Relaxed structures: Al3P2As

Biaxial strain was applied to Al3P2As in the (0001) plane. Positive strain is tensile. Indices refer to the conventional cell of the ordered crystal (P3m1). On the cubic axes of the simpler crystal in which P and As aren't told apart, (0001) is of the type {111}. The atoms and the rest of the lattice relaxed, so that the only stress is the imposed one.

Al3P2As (P3m1), -1.2% biaxial strain in the (0001) plane, relaxed in PBEsol (VASP):
{"group": "P3m1", "cell": {"a": 3.87, "c": 9.661}, "sites": [["Al", "1a", 0, 0, 0.9943], ["Al", "1b", "1/3", "2/3", 0.3411], ["Al", "1c", "2/3", "1/3", 0.6676], ["As", "1a", 0, 0, 0.248], ["P", "1b", "1/3", "2/3", 0.5861], ["P", "1c", "2/3", "1/3", 0.9129]]}

Al3P2As (P3m1), -2.4% biaxial strain in the (0001) plane, relaxed in PBEsol (VASP):
{"group": "P3m1", "cell": {"a": 3.823, "c": 9.728}, "sites": [["Al", "1a", 0, 0, 0.9953], ["Al", "1b", "1/3", "2/3", 0.3421], ["Al", "1c", "2/3", "1/3", 0.6686], ["As", "1a", 0, 0, 0.2469], ["P", "1b", "1/3", "2/3", 0.5851], ["P", "1c", "2/3", "1/3", 0.912]]}

Al3P2As (P3m1), -3.6% biaxial strain in the (0001) plane, relaxed in PBEsol (VASP):
{"group": "P3m1", "cell": {"a": 3.776, "c": 9.797}, "sites": [["Al", "1a", 0, 0, 0.9964], ["Al", "1b", "1/3", "2/3", 0.3432], ["Al", "1c", "2/3", "1/3", 0.6697], ["As", "1a", 0, 0, 0.2457], ["P", "1b", "1/3", "2/3", 0.5841], ["P", "1c", "2/3", "1/3", 0.911]]}

Al3P2As (P3m1), -3.6% biaxial strain in the (0001) plane, other dimensions held, relaxed in PBEsol (VASP):
{"group": "P3m1", "cell": {"a": 3.776, "c": 9.595}, "sites": [["Al", "1a", 0, 0, 0.9954], ["Al", "1b", "1/3", "2/3", 0.3423], ["Al", "1c", "2/3", "1/3", 0.6687], ["As", "1a", 0, 0, 0.2465], ["P", "1b", "1/3", "2/3", 0.5852], ["P", "1c", "2/3", "1/3", 0.912]]}
